Relaxed structures from a DFT study of Na on Ga's site in Ga2O3 (C2/m)

They can include metastable forms and reference structures, such as a clean host or a free molecule. Learned potentials proposed many of the starting structures, and made any amorphous part.

A periodic cell (31 Ga, 1 Na and 48 O atoms, charge +1, net moment 1 μB), relaxed in HSE06:
80
Lattice="7.5168 1.5199 -5.6385 -6.1282 7.5993 -0.0024 4.7396 7.5993 5.6432" pbc="T T T"
Ga 5.361 5.963 -4.765
Ga 5.373 2.989 -4.636
O 7.362 2.955 -4.31
O 1.044 7.61 -4.225
O 3.554 7.972 -4.163
Ga 2.197 6.178 -4.024
Ga 2.005 9.049 -3.681
O 5.038 4.518 -3.507
O 4.728 7.476 -3.47
O 5.014 1.516 -3.433
O 2.566 3.204 -2.356
O 2.5 6.189 -2.192
O 8.675 7.603 -2.191
O 2.487 12.198 -2.197
O 2.499 9.153 -1.981
Ga 5.321 10.689 -1.762
Ga 5.423 4.593 -1.715
Ga -0.7 6.087 -1.683
Ga 5.344 7.645 -1.627
O 6.372 9.147 -1.6
Ga -0.72 9.185 -1.645
O 6.371 6.153 -1.452
O 0.323 4.603 -1.385
O 0.299 10.685 -1.388
O 6.408 12.132 -1.422
Ga 2.278 1.732 -1.277
Ga 2.23 4.649 -1.09
O 0.19 7.635 -1.116
Ga 8.304 6.097 -1.05
Ga 8.31 9.103 -1.05
Ga 2.198 10.719 -0.965
Ga 2.174 7.62 -0.909
O -2.09 5.874 -0.487
O -2.14 9.329 -0.504
O 4.106 4.643 -0.392
O 10.26 9.101 -0.372
O 4.086 13.703 -0.379
O 4.089 7.644 -0.298
O 4.107 10.681 -0.332
O 8.191 13.474 0.249
O 2.004 3.142 0.27
O 8.149 7.621 0.348
O 8.183 10.576 0.303
O 2.075 6.114 0.382
O 2.032 12.197 0.351
O 2.077 9.165 0.455
Na -2.233 7.674 0.882
Ga -2.268 10.664 1.025
Ga 3.97 12.206 1.042
Ga 3.924 15.2 1.014
Ga 3.975 6.115 1.064
Ga 3.967 9.158 1.09
O -0.142 7.569 1.338
O 5.893 9.147 1.347
O -0.336 10.606 1.318
O 5.867 12.274 1.328
O -0.286 4.536 1.371
O 5.878 6.11 1.381
Ga 6.808 10.733 1.53
Ga 0.761 3.001 1.649
Ga 0.644 12.135 1.574
Ga 0.798 5.967 1.683
Ga 6.858 7.625 1.698
Ga 0.753 9.192 1.692
O 3.605 4.63 2.207
O -2.831 9.323 2.207
O 3.665 10.681 2.212
O 3.554 13.715 2.201
O 3.676 7.623 2.253
O 1.162 12.009 3.311
O 1.173 9.066 3.429
O 1.134 15.191 3.519
Ga 4.135 7.594 4.023
Ga 4.126 10.653 3.974
Ga -2.065 12.156 3.984
O 5.135 9.129 4.277
Ga 0.895 13.469 4.434
O -1.01 13.656 4.351
Ga 0.792 10.546 4.56
O 2.777 10.53 5.234

A periodic cell (31 Ga, 1 Na and 48 O atoms, charge +3, net moment 1 μB), relaxed in HSE06:
80
Lattice="7.5168 1.5199 -5.6385 -6.1282 7.5993 -0.0024 4.7396 7.5993 5.6432" pbc="T T T"
O 3.552 6.187 -5.181
Ga 5.37 5.729 -4.614
Ga 5.216 2.899 -4.532
O 7.119 3.001 -4.25
O 1.028 7.514 -4.224
Ga 8.211 4.45 -3.976
Ga 2.106 6.039 -4.01
Ga 1.961 9.071 -3.993
Na 4.922 8.905 -3.754
O 4.879 1.398 -3.409
O 4.869 4.456 -3.389
O 2.618 9.084 -2.257
O 2.486 3.013 -2.197
O 2.491 6.094 -2.215
O 8.698 7.572 -2.214
O 2.652 12.057 -2.237
Ga -0.376 6.157 -1.967
Ga 5.426 4.569 -1.635
Ga -0.787 9.143 -1.614
O 6.451 6.083 -1.466
O 6.398 9.09 -1.549
O 0.289 10.636 -1.413
Ga 5.487 10.68 -1.423
O 0.284 4.602 -1.332
O 0.3 7.671 -1.27
O 6.449 12.211 -1.259
Ga 2.214 4.546 -1.065
Ga 8.36 6 -1.12
Ga 2.247 7.614 -1.062
Ga 8.357 9.132 -1.113
Ga 2.183 10.59 -1.066
Ga 2.215 1.509 -0.897
O -2.028 6.168 -0.822
Ga 5.891 7.58 -0.591
O 4.079 4.631 -0.371
O 4.049 13.66 -0.403
O 4.089 7.613 -0.252
O 10.171 9.082 -0.334
O -2.061 9.274 -0.309
O 4.075 10.616 -0.282
O 7.981 7.619 0.27
O 2.035 9.132 0.331
O 8.138 10.635 0.343
O 1.999 12.151 0.326
O 2.004 3.066 0.379
O -1.591 6.055 0.38
O 2.003 6.095 0.352
O -4.237 7.544 0.365
Ga -2.182 10.732 0.949
Ga 3.882 12.131 1.017
Ga 3.912 15.159 0.952
Ga 3.847 6.138 1.107
Ga 3.871 9.132 1.128
O 5.867 9.057 1.238
O 5.865 6.228 1.267
O -0.302 10.691 1.404
O 5.809 12.145 1.399
O -0.322 4.454 1.518
O -0.25 7.628 1.593
Ga 0.761 9.231 1.638
Ga 0.669 12.244 1.643
Ga 0.729 5.974 1.663
Ga 6.813 10.625 1.676
Ga 6.954 7.652 1.848
O 3.504 13.678 2.104
O 3.6 4.608 2.172
O 3.551 10.657 2.234
O 3.517 7.642 2.265
O -2.699 9.475 2.468
O 1.155 9.136 3.414
O 1.037 12.232 3.448
O 1.163 15.213 3.566
Ga -2.123 12.14 3.936
Ga 4.015 7.645 4.019
Ga 4.088 10.66 3.975
O 5.032 9.135 4.28
O -1.207 13.681 4.274
Ga 0.832 10.659 4.529
Ga 0.618 13.718 4.667
O 2.687 10.615 5.227

A periodic cell (31 Ga, 1 Na and 48 O atoms), relaxed in DD-RSH-CAM:
80
Lattice="7.5168 1.5199 -5.6385 -6.1282 7.5993 -0.0024 4.7396 7.5993 5.6432" pbc="T T T"
Ga 5.374 5.971 -4.771
Ga 5.378 2.997 -4.649
O 7.375 2.96 -4.293
O 1.065 7.615 -4.281
O 3.569 7.985 -4.132
Ga 2.197 6.18 -4.02
Ga 1.99 9.039 -3.658
O 5.041 1.534 -3.456
O 5.066 4.521 -3.512
O 4.717 7.464 -3.458
O 2.523 3.208 -2.345
O 2.486 6.181 -2.193
O 8.65 7.592 -2.171
O 2.447 12.197 -2.185
O 2.472 9.158 -1.964
Ga 5.42 4.598 -1.717
Ga -0.687 6.096 -1.701
Ga -0.717 9.18 -1.658
Ga 5.331 10.69 -1.741
Ga 5.332 7.651 -1.614
O 6.329 9.152 -1.457
O 0.313 4.604 -1.38
O 6.352 6.158 -1.442
O 0.277 10.69 -1.377
O 6.396 12.143 -1.4
Ga 2.271 1.736 -1.275
O 0.229 7.642 -1.344
Ga 2.215 4.661 -1.067
Ga 8.297 6.105 -1.05
Ga 8.293 9.111 -1.068
Ga 2.127 7.621 -0.893
Ga 2.178 10.715 -0.946
O -2.092 5.867 -0.516
O -2.146 9.32 -0.522
O 4.094 4.64 -0.404
O 10.26 9.11 -0.379
O 4.083 13.703 -0.39
O 4.063 7.643 -0.298
O 4.089 10.695 -0.331
O 2.012 3.138 0.283
O 8.185 10.587 0.32
O 8.2 13.488 0.252
O 2.065 6.106 0.388
O 8.155 7.624 0.367
O 2.025 12.199 0.355
O 2.067 9.178 0.473
Na -2.165 7.666 0.919
Ga -2.254 10.655 1.023
Ga 3.975 12.208 1.029
Ga 3.929 15.205 1.01
Ga 3.955 6.117 1.055
Ga 3.943 9.158 1.087
O -0.338 10.594 1.319
O 5.877 12.274 1.32
O -0.285 4.546 1.37
O 5.872 6.099 1.366
O -0.152 7.572 1.408
O 5.878 9.15 1.374
Ga 6.801 10.727 1.535
Ga 0.63 12.115 1.567
Ga 0.755 3.023 1.656
Ga 0.714 6.062 1.684
Ga 6.835 7.619 1.682
Ga 0.68 9.102 1.692
O 3.646 4.628 2.196
O -2.802 9.343 2.23
O 3.701 10.689 2.21
O 3.582 13.707 2.177
O 3.698 7.623 2.253
O 1.12 12.015 3.311
O 1.143 9.09 3.45
O 1.098 15.194 3.508
Ga 4.135 7.597 4.023
Ga 4.128 10.657 3.973
Ga -2.067 12.161 3.975
O 5.126 9.132 4.288
O -1.013 13.658 4.328
Ga 0.893 13.469 4.424
Ga 0.78 10.552 4.566
O 2.781 10.541 5.233

A periodic cell (31 Ga, 1 Na and 48 O atoms, charge -1, net moment 1 μB), relaxed in DD-RSH-CAM:
80
Lattice="7.5168 1.5199 -5.6385 -6.1282 7.5993 -0.0024 4.7396 7.5993 5.6432" pbc="T T T"
O 3.402 6.024 -5.275
Ga 5.346 3.024 -4.605
Ga 5.315 6.089 -4.595
O 7.248 3.029 -4.267
O 1.107 7.58 -4.253
Ga 8.234 4.53 -3.973
Ga 2.091 6.068 -3.976
Ga 2.108 9.101 -4.017
O 5.048 1.501 -3.441
O 5.027 4.511 -3.448
O 4.863 7.367 -3.34
O 2.481 3.041 -2.227
O 2.438 6.071 -2.185
O 8.669 7.595 -2.168
O 2.479 9.104 -2.211
O 2.497 12.171 -2.188
Ga 5.456 4.563 -1.673
Ga 5.43 7.564 -1.675
Ga 5.427 10.659 -1.684
Ga -0.717 6.063 -1.645
Ga -0.707 9.145 -1.649
O 6.426 9.112 -1.477
O 0.286 4.553 -1.373
O 0.316 10.646 -1.367
O 6.443 6.068 -1.316
O 6.429 12.156 -1.333
O 0.226 7.602 -1.2
Ga 2.196 4.533 -1.053
Ga 2.196 7.594 -1.056
Ga 2.216 10.642 -1.064
Ga 2.212 1.5 -1.031
Ga 8.333 6.067 -1.009
Ga 8.327 9.121 -1.014
O -2.071 9.312 -0.457
O 4.098 4.601 -0.397
O -2.075 5.882 -0.448
O 4.087 7.611 -0.366
O 10.237 9.107 -0.376
O 4.094 10.633 -0.364
O 4.098 13.668 -0.378
O -4.262 7.593 0.211
O 2.011 3.087 0.347
O 2.075 6.087 0.362
O 8.189 7.602 0.369
O 2.079 9.134 0.357
O 8.173 10.604 0.37
O 2.059 12.162 0.39
Ga 3.968 6.09 1.013
Na -2.249 7.594 1.048
Ga 3.967 9.119 1.029
Ga -2.211 10.622 1.024
Ga 3.944 12.155 1.044
Ga 3.961 15.193 1.037
O 5.867 9.115 1.312
O -0.253 4.549 1.39
O 5.865 6.103 1.355
O -0.072 7.6 1.412
O -0.259 10.648 1.361
O 5.842 12.151 1.365
Ga 0.843 5.957 1.699
Ga 6.848 7.611 1.662
Ga 0.838 9.243 1.696
Ga 6.821 10.639 1.651
Ga 0.691 12.184 1.66
O 3.625 4.602 2.172
O 3.631 7.607 2.19
O 3.609 10.632 2.196
O 3.647 13.683 2.2
O -2.656 9.342 2.287
O 1.094 12.144 3.428
O 1.174 15.196 3.41
O 1.144 9.124 3.466
Ga -2.073 12.136 3.948
Ga 4.08 7.592 3.975
Ga 4.042 10.641 3.983
O 5.027 9.13 4.221
O -1.106 13.653 4.232
Ga 0.807 10.659 4.629
Ga 0.821 13.689 4.617
O 2.701 10.593 5.273

A periodic cell (31 Ga, 1 Na and 48 O atoms, charge -2), relaxed in DD-RSH-CAM:
80
Lattice="7.5168 1.5199 -5.6385 -6.1282 7.5993 -0.0024 4.7396 7.5993 5.6432" pbc="T T T"
O 3.404 6.026 -5.284
Ga 5.349 3.03 -4.606
Ga 5.325 6.097 -4.594
O 7.257 3.044 -4.256
O 1.123 7.593 -4.263
Ga 8.238 4.562 -3.963
Ga 2.107 6.079 -3.968
Ga 2.131 9.118 -4.002
O 5.038 1.515 -3.449
O 5.024 4.516 -3.445
O 4.816 7.365 -3.337
O 2.471 3.048 -2.221
O 2.449 6.069 -2.179
O 8.677 7.582 -2.159
O 2.494 9.112 -2.199
O 2.483 12.176 -2.173
Ga 5.45 4.569 -1.67
Ga 5.413 7.574 -1.68
Ga -0.705 9.147 -1.653
Ga 5.418 10.654 -1.691
Ga -0.712 6.069 -1.649
O 0.282 4.554 -1.372
O 0.255 7.607 -1.357
O 6.394 9.114 -1.397
O 0.309 10.652 -1.367
O 6.43 6.079 -1.322
O 6.423 12.152 -1.341
Ga 2.21 1.502 -1.03
Ga 2.189 4.546 -1.034
Ga 8.328 6.08 -1.013
Ga 2.175 7.596 -1.03
Ga 8.319 9.122 -1.049
Ga 2.21 10.64 -1.043
O -2.074 5.882 -0.458
O -2.075 9.313 -0.466
O 4.097 4.597 -0.392
O 4.079 7.61 -0.357
O 10.237 9.107 -0.365
O 4.092 10.645 -0.356
O 4.106 13.668 -0.369
O -4.253 7.595 0.213
O 2.009 3.085 0.345
O 2.063 6.072 0.367
O 8.187 7.602 0.374
O 2.067 9.146 0.362
O 8.172 10.609 0.375
O 2.05 12.164 0.392
Ga 3.942 6.085 1.02
Ga 3.94 9.121 1.032
Ga -2.204 10.613 1.028
Ga 3.946 12.16 1.041
Ga 3.964 15.198 1.042
Na -2.205 7.595 1.051
O 5.85 9.113 1.343
O -0.264 4.565 1.402
O 5.853 6.085 1.357
O -0.12 7.598 1.439
O -0.273 10.624 1.371
O 5.849 12.161 1.367
Ga 0.741 6.077 1.687
Ga 6.833 7.599 1.652
Ga 0.738 9.119 1.682
Ga 6.817 10.638 1.652
Ga 0.68 12.152 1.659
O 3.636 4.589 2.178
O 3.632 7.606 2.199
O 3.63 10.643 2.2
O 3.645 13.681 2.193
O -2.705 9.344 2.293
O 1.09 12.141 3.428
O 1.159 15.194 3.404
O 1.156 9.139 3.474
Ga 4.072 7.589 3.983
Ga 4.042 10.641 3.987
Ga -2.076 12.136 3.953
O 5.021 9.126 4.23
O -1.106 13.654 4.233
Ga 0.809 10.647 4.62
Ga 0.824 13.688 4.617
O 2.707 10.597 5.281

A periodic cell (31 Ga, 1 Na and 48 O atoms, charge -1, net moment 1 μB), relaxed in DD-RSH-CAM:
80
Lattice="7.5168 1.5199 -5.6385 -6.1282 7.5993 -0.0024 4.7396 7.5993 5.6432" pbc="T T T"
O 3.397 6.029 -5.289
Ga 5.327 3.027 -4.609
Ga 5.308 6.1 -4.597
O 7.231 3.048 -4.265
O 1.1 7.581 -4.271
Ga 8.195 4.572 -3.979
Ga 2.096 6.072 -3.978
Ga 2.081 9.11 -4.018
O 5.006 4.515 -3.458
O 5.025 1.513 -3.442
O 4.822 7.362 -3.332
O 2.475 3.051 -2.194
O 2.44 6.077 -2.188
O 8.697 7.569 -2.167
O 2.501 9.122 -2.219
O 2.566 12.133 -2.211
Ga 5.456 4.572 -1.701
Ga -0.717 6.068 -1.65
Ga 5.42 7.549 -1.677
Ga -0.708 9.141 -1.654
Ga 5.499 10.637 -1.475
O 0.275 4.553 -1.364
O 6.417 9.088 -1.397
O 0.302 10.655 -1.372
O 6.459 6.06 -1.342
O 0.251 7.606 -1.347
O 6.436 12.165 -1.34
Ga 2.198 1.5 -1.022
Ga 2.167 4.565 -1.043
Ga 8.354 6.064 -1.028
Ga 2.18 7.601 -1.045
Ga 8.353 9.107 -1.048
Ga 2.196 10.631 -1.046
O -2.087 5.871 -0.469
O 4.101 4.618 -0.413
O 4.088 7.614 -0.356
O 10.237 9.107 -0.361
O -2.068 9.325 -0.44
O 4.108 13.65 -0.378
O 4.088 10.639 -0.331
O -4.256 7.607 0.228
O 2.034 3.078 0.386
O 2.061 6.072 0.366
O 8.191 7.6 0.374
O 2.068 9.147 0.353
O 8.159 10.602 0.376
O 2.045 12.154 0.37
Ga -2.157 10.729 0.895
Ga 3.936 6.116 1.023
Na -2.2 7.541 1.006
Ga 3.945 15.195 1.049
Ga 3.933 9.116 1.055
Ga 3.931 12.164 1.062
O 5.85 6.093 1.344
O 5.849 9.121 1.342
O -0.276 4.578 1.397
O -0.285 10.62 1.37
O 5.841 12.147 1.366
O -0.135 7.618 1.464
Ga 0.678 12.16 1.65
Ga 0.731 6.091 1.686
Ga 6.838 7.604 1.653
Ga 0.757 9.124 1.686
Ga 6.829 10.636 1.681
O 3.658 4.576 2.155
O 3.616 7.611 2.209
O 3.607 10.642 2.207
O 3.629 13.678 2.196
O -2.585 9.329 2.351
O 1.083 12.146 3.415
O 1.16 15.207 3.41
O 1.157 9.14 3.479
Ga -2.076 12.147 3.943
Ga 4.071 7.599 3.99
Ga 4.03 10.643 3.989
O 5.018 9.135 4.237
O -1.11 13.66 4.23
Ga 0.832 10.659 4.615
Ga 0.817 13.691 4.605
O 2.699 10.601 5.282

A periodic cell (31 Ga, 1 Na and 48 O atoms, charge +2, net moment 2 μB), relaxed in DD-RSH-CAM:
80
Lattice="7.5168 1.5199 -5.6385 -6.1282 7.5993 -0.0024 4.7396 7.5993 5.6432" pbc="T T T"
O 3.558 6.201 -5.166
Ga 5.375 5.724 -4.614
Ga 5.228 2.895 -4.536
O 1.05 7.535 -4.258
O 7.133 3.011 -4.244
Ga 8.193 4.486 -3.953
Ga 2.105 6.057 -4.004
Ga 1.981 9.085 -3.975
O 4.915 1.403 -3.413
O 4.904 4.45 -3.387
O 2.427 3.034 -2.182
O 2.446 6.102 -2.203
O 8.692 7.547 -2.198
O 2.574 9.1 -2.231
O 2.577 12.063 -2.206
Ga -0.36 6.142 -1.971
Ga 5.432 4.562 -1.634
Ga -0.772 9.132 -1.616
O 6.443 6.069 -1.425
O 0.314 7.67 -1.355
O 6.423 9.088 -1.414
O 0.272 10.632 -1.389
Ga 5.5 10.65 -1.403
O 0.279 4.59 -1.332
O 6.444 12.194 -1.256
Ga 8.36 6.004 -1.113
Ga 8.357 9.117 -1.147
Ga 2.196 4.565 -1.035
Ga 2.224 7.626 -1.031
Ga 2.164 10.592 -1.037
Ga 2.183 1.527 -0.918
O -2.054 6.16 -0.908
Ga 5.862 7.559 -0.593
O 4.073 4.621 -0.386
O -2.091 9.296 -0.363
O 4.058 13.65 -0.412
O 10.163 9.084 -0.338
O 4.075 10.626 -0.287
O 4.077 7.607 -0.237
O -1.561 5.937 0.238
O -4.253 7.557 0.347
O 8.017 7.597 0.307
O 2.007 3.055 0.412
O 2.011 6.069 0.366
O 2.044 9.145 0.352
O 8.154 10.646 0.378
O 2.009 12.147 0.354
Ga -2.162 10.743 0.92
Ga 3.918 15.163 0.948
Ga 3.899 12.133 1.004
Ga 3.828 6.138 1.115
Ga 3.858 9.133 1.13
O 5.862 6.213 1.262
O 5.859 9.062 1.279
O -0.298 10.661 1.394
O 5.83 12.156 1.386
O -0.332 4.476 1.54
Na -2.356 7.586 1.464
O -0.21 7.616 1.52
Ga 0.698 9.127 1.646
Ga 0.656 12.211 1.641
Ga 0.66 6.069 1.668
Ga 6.809 10.63 1.681
Ga 6.936 7.641 1.831
O 3.569 13.673 2.086
O 3.655 4.597 2.169
O 3.606 10.665 2.228
O 3.547 7.64 2.272
O -2.582 9.457 2.464
O 1.158 9.15 3.435
O 0.99 12.223 3.452
O 1.095 15.224 3.554
Ga -2.114 12.128 3.939
Ga 4.01 7.636 4.027
Ga 4.08 10.657 3.978
O 5.003 9.134 4.302
O -1.217 13.676 4.274
Ga 0.827 10.642 4.529
Ga 0.604 13.722 4.661
O 2.682 10.623 5.223

A periodic cell (31 Ga, 1 Na and 48 O atoms, charge +4), relaxed in DD-RSH-CAM:
80
Lattice="7.5168 1.5199 -5.6385 -6.1282 7.5993 -0.0024 4.7396 7.5993 5.6432" pbc="T T T"
O 3.561 6.164 -5.47
Ga 5.262 3.016 -4.686
Ga 5.353 5.881 -4.446
O 7.125 3.068 -4.318
O 1.074 7.575 -4.284
Ga 2.246 6.181 -4.16
Ga 8.207 4.495 -4.019
O 4.891 4.417 -3.423
O 4.893 7.3 -3.404
O -0.847 9.037 -3.38
Ga 1.122 9.15 -3.357
O 2.564 3.131 -2.288
O 2.182 6.141 -2.267
O 2.569 12.071 -2.261
Ga 0.186 6.105 -2.2
O 8.702 7.525 -2.195
O 2.454 9.096 -2.147
Ga 5.482 4.472 -1.693
Ga 5.467 7.497 -1.709
Ga -0.819 9.061 -1.5
O 6.466 9.056 -1.544
Ga 5.564 10.625 -1.474
O 6.459 5.983 -1.359
O 0.316 10.53 -1.437
O 6.494 12.178 -1.376
O 0.334 4.556 -1.301
Ga 2.193 1.678 -1.239
O 0.261 7.613 -1.161
Ga 8.34 5.987 -1.101
Ga 8.347 9.051 -1.065
Ga 2.244 4.561 -1.023
Ga 2.263 10.626 -1.015
Ga 2.285 7.648 -0.927
O 4.122 4.576 -0.432
O 4.155 7.579 -0.381
O 10.212 9.092 -0.371
O -2.211 9.208 -0.398
O 4.072 13.603 -0.437
O 4.164 10.619 -0.325
O 2.032 3.085 0.335
O 2.136 6.077 0.33
O 8.174 10.604 0.319
O 2.077 12.099 0.306
O 8.202 7.592 0.37
O 2.159 9.15 0.399
O -4.129 7.034 0.605
O -4.331 8.159 0.864
Ga -2.208 10.727 0.915
Ga 3.936 15.1 0.889
Ga 4.018 6.122 1.027
Ga 3.972 12.136 1.009
Na -2.022 7.55 1.13
Ga 4.032 9.132 1.089
O -0.291 10.553 1.298
O 5.92 12.257 1.318
O -0.265 4.526 1.365
O 5.902 6.073 1.422
O 0.048 7.558 1.408
O 5.934 9.133 1.358
Ga 0.686 12.101 1.502
Ga 6.838 10.71 1.603
Ga 0.907 5.891 1.67
Ga 6.879 7.6 1.654
Ga 0.902 9.216 1.701
O 3.627 4.587 2.116
O 3.696 13.663 2.139
O 3.673 7.617 2.192
O 3.707 10.657 2.211
O -2.485 9.361 2.359
O 1.202 12.038 3.266
O 1.207 9.08 3.457
O 1.101 15.134 3.525
Ga -2.152 12.077 3.887
Ga 4.033 7.625 3.976
Ga 4.07 10.682 3.995
Ga 0.584 13.463 4.189
O -1.216 13.626 4.248
O 5.057 9.128 4.282
Ga 0.88 10.602 4.545
O 2.714 10.657 5.28

A periodic cell (31 Ga, 1 Na and 48 O atoms, charge +1, net moment 1 μB), relaxed in DD-RSH-CAM:
80
Lattice="7.5168 1.5199 -5.6385 -6.1282 7.5993 -0.0024 4.7396 7.5993 5.6432" pbc="T T T"
Ga 5.362 5.963 -4.775
Ga 5.383 2.987 -4.645
O 7.373 2.947 -4.307
O 1.058 7.603 -4.259
O 3.563 7.968 -4.13
Ga 8.269 4.514 -3.993
Ga 2.195 6.175 -4.023
Ga 1.991 9.031 -3.674
O 5.072 4.516 -3.516
O 4.729 7.466 -3.464
O 5.058 1.517 -3.443
O 2.532 3.205 -2.351
O 2.466 6.185 -2.189
O 8.642 7.601 -2.178
O 2.459 12.196 -2.199
O 2.448 9.152 -1.972
Ga 5.425 4.592 -1.718
Ga -0.691 6.09 -1.689
Ga 5.335 10.69 -1.747
Ga 5.343 7.64 -1.619
O 6.357 9.142 -1.559
Ga -0.712 9.179 -1.648
O 0.316 4.602 -1.379
O 6.365 6.149 -1.44
O 0.287 10.688 -1.376
O 6.403 12.137 -1.405
Ga 2.273 1.735 -1.279
O 0.188 7.633 -1.153
Ga 2.219 4.648 -1.086
Ga 8.301 6.093 -1.043
Ga 8.304 9.103 -1.035
Ga 2.187 10.721 -0.965
Ga 2.153 7.619 -0.911
O -2.096 5.865 -0.506
O -2.144 9.332 -0.518
O 4.095 4.647 -0.406
O 10.261 9.104 -0.384
O 4.081 13.703 -0.392
O 4.072 7.643 -0.308
O 4.093 10.681 -0.343
O 2.01 3.144 0.282
O 8.188 10.579 0.315
O 8.197 13.479 0.255
O 2.072 6.12 0.391
O 8.158 7.621 0.358
O 2.035 12.195 0.353
O 2.078 9.161 0.469
Na -2.226 7.669 0.886
Ga -2.261 10.668 1.016
Ga 3.981 12.205 1.032
Ga 3.934 15.198 1.008
Ga 3.98 6.121 1.053
Ga 3.971 9.157 1.08
O 5.895 9.15 1.342
O -0.325 10.613 1.312
O 5.877 12.27 1.319
O -0.28 4.535 1.365
O 5.883 6.114 1.363
O -0.128 7.571 1.402
Ga 6.805 10.73 1.531
Ga 0.642 12.145 1.567
Ga 0.815 5.945 1.697
Ga 6.85 7.629 1.691
Ga 0.769 9.219 1.708
O 3.635 4.637 2.196
O 3.707 7.625 2.246
O -2.777 9.337 2.214
O 3.693 10.681 2.202
O 3.59 13.71 2.188
O 1.126 12.007 3.31
O 1.132 9.071 3.448
O 1.108 15.193 3.512
Ga 4.145 7.597 4.02
Ga 4.127 10.656 3.969
Ga -2.062 12.156 3.978
O 5.13 9.135 4.278
O -1.012 13.654 4.334
Ga 0.892 13.464 4.424
Ga 0.783 10.551 4.576
O 2.775 10.533 5.226

A periodic cell (31 Ga, 1 Na and 48 O atoms, charge +3, net moment 1 μB), relaxed in DD-RSH-CAM:
80
Lattice="7.5168 1.5199 -5.6385 -6.1282 7.5993 -0.0024 4.7396 7.5993 5.6432" pbc="T T T"
O 3.555 6.189 -5.17
Ga 5.373 5.718 -4.634
Ga 5.225 2.892 -4.538
O 7.124 2.998 -4.252
O 1.043 7.519 -4.242
Ga 8.198 4.452 -3.962
Ga 2.101 6.042 -4.01
Ga 1.961 9.072 -3.993
Na 4.957 8.925 -3.835
O 4.918 1.396 -3.418
O 4.906 4.451 -3.398
O 2.44 3.023 -2.192
O 2.434 6.095 -2.205
O 8.663 7.57 -2.203
O 2.581 9.095 -2.248
O 2.586 12.07 -2.218
Ga -0.362 6.154 -1.958
Ga 5.432 4.569 -1.641
Ga -0.777 9.145 -1.624
O 6.403 9.087 -1.499
O 6.442 6.079 -1.426
O 0.28 10.637 -1.4
Ga 5.504 10.671 -1.393
O 0.279 4.595 -1.33
O 0.294 7.672 -1.27
O 6.443 12.21 -1.255
Ga 2.2 4.546 -1.054
Ga 8.349 5.996 -1.107
Ga 2.235 7.621 -1.055
Ga 8.352 9.126 -1.095
Ga 2.17 10.604 -1.057
Ga 2.203 1.514 -0.902
O -2.038 6.158 -0.842
Ga 5.882 7.578 -0.576
O 4.07 4.632 -0.389
O -2.073 9.309 -0.356
O 4.041 13.662 -0.413
O 10.165 9.08 -0.341
O 4.069 10.623 -0.29
O 4.079 7.612 -0.244
O -1.595 6.032 0.336
O 7.988 7.617 0.287
O 2.044 9.137 0.341
O 2.007 3.057 0.404
O 2.008 6.093 0.367
O -4.246 7.547 0.36
O 8.145 10.635 0.359
O 2.008 12.153 0.355
Ga -2.171 10.746 0.917
Ga 3.928 15.156 0.948
Ga 3.889 12.13 1.015
Ga 3.848 6.141 1.106
Ga 3.877 9.132 1.123
O 5.869 9.058 1.239
O 5.866 6.234 1.264
O -0.293 10.69 1.388
O 5.822 12.145 1.383
O -0.325 4.453 1.507
O -0.21 7.625 1.578
Ga 0.776 9.248 1.649
Ga 0.658 12.247 1.644
Ga 0.739 5.951 1.673
Ga 6.809 10.627 1.677
Ga 6.943 7.656 1.847
O 3.561 13.676 2.099
O 3.637 4.606 2.164
O 3.589 10.651 2.228
O 3.545 7.643 2.265
O -2.583 9.45 2.454
O 1.117 9.134 3.425
O 1.001 12.229 3.451
O 1.121 15.214 3.565
Ga -2.123 12.137 3.936
Ga 4.017 7.641 4.022
Ga 4.091 10.655 3.974
O 5.018 9.133 4.297
O -1.216 13.677 4.279
Ga 0.82 10.656 4.534
Ga 0.604 13.72 4.667
O 2.678 10.618 5.209

A periodic cell (32 Ga and 48 O atoms), relaxed in HSE06:
80
Lattice="7.5168 1.5199 -5.6385 -6.1282 7.5993 -0.0024 4.7396 7.5993 5.6432" pbc="T T T"
O 3.425 6.074 -5.283
Ga 5.314 3.035 -4.597
Ga 5.314 6.077 -4.596
O 7.227 3.041 -4.28
O 1.102 7.587 -4.287
Ga 8.214 4.557 -3.981
Ga 2.082 6.069 -3.983
Ga 2.073 9.114 -3.984
O 5.002 1.514 -3.44
O 4.972 4.559 -3.439
O 4.97 7.599 -3.437
O 2.54 3.032 -2.207
O 2.544 6.073 -2.205
O 8.667 7.594 -2.202
O 2.519 9.11 -2.21
O 2.538 12.154 -2.207
Ga 5.428 4.558 -1.663
Ga -0.708 6.07 -1.665
Ga 5.428 7.599 -1.663
Ga -0.691 9.112 -1.659
Ga 5.431 10.635 -1.663
O 0.283 4.556 -1.374
O 6.413 6.078 -1.372
O 0.284 7.587 -1.365
O 6.417 9.117 -1.368
O 0.286 10.64 -1.37
O 6.418 12.154 -1.371
Ga 2.197 10.632 -1.05
Ga 2.197 1.515 -1.048
Ga 2.195 4.554 -1.047
Ga 8.328 6.073 -1.046
Ga 2.197 7.592 -1.047
Ga 8.329 9.113 -1.043
O 4.084 4.556 -0.366
O -2.039 6.075 -0.37
O 4.084 7.6 -0.367
O -2.04 9.114 -0.369
O 10.217 9.11 -0.363
O 4.086 10.631 -0.369
O 4.087 13.669 -0.366
O 2.037 3.037 0.359
O 2.036 6.075 0.36
O -4.096 7.595 0.36
O 8.168 7.595 0.367
O 2.036 9.119 0.364
O 8.169 10.629 0.367
O 2.037 12.157 0.361
Ga 3.923 6.073 1.045
Ga -2.203 7.596 1.039
Ga 3.921 9.114 1.04
Ga -2.204 10.635 1.041
Ga 3.923 12.157 1.045
Ga 3.927 15.192 1.045
O -0.291 4.558 1.369
O 5.835 6.073 1.369
O -0.293 7.595 1.374
O 5.836 9.111 1.371
O -0.292 10.634 1.37
O 5.836 12.149 1.368
Ga 0.695 6.076 1.66
Ga 6.823 7.591 1.662
Ga 0.695 9.115 1.661
Ga 6.823 10.63 1.66
Ga 0.697 12.154 1.656
O 3.583 4.553 2.203
O 3.582 7.593 2.199
O -2.546 9.115 2.201
O 3.584 10.635 2.2
O 3.59 13.674 2.206
O 1.152 9.113 3.437
O 1.154 12.155 3.434
O 1.154 15.193 3.435
Ga 4.036 7.595 3.974
Ga 4.039 10.633 3.976
Ga -2.089 12.152 3.976
O 5.027 9.113 4.262
O -1.102 13.674 4.256
Ga 0.815 10.634 4.589
Ga 0.805 13.675 4.596
O 2.698 10.633 5.276
